Relaxed structures: Cs2GeF6

In Cs2GeF6, every F atom was replaced by H or Cl. Each began in the structure of Cs2GeF6, and the atoms and the lattice relaxed within its symmetry.

Cs2GeH6 (Fm-3m), relaxed in PBEsol (VASP):
{"group": "Fm-3m", "cell": {"a": 8.422}, "sites": [["Cs", "8c", 0.25, 0.25, 0.25], ["Ge", "4a", 0, 0, 0], ["H", "24e", 0, 0, 0.2014]]}

Cs2GeH6 (Fm-3m), relaxed in LDA (ABINIT):
{"group": "Fm-3m", "cell": {"a": 8.25}, "sites": [["Cs", "8c", 0.25, 0.25, 0.25], ["Ge", "4a", 0, 0, 0], ["H", "24e", 0, 0, 0.2046]]}

Cs2GeCl6 (Fm-3m), relaxed in LDA (CP2K):
{"group": "Fm-3m", "cell": {"a": 9.898}, "sites": [["Cl", "24e", 0, 0, 0.2321], ["Cs", "8c", 0.25, 0.25, 0.25], ["Ge", "4a", 0, 0, 0]]}
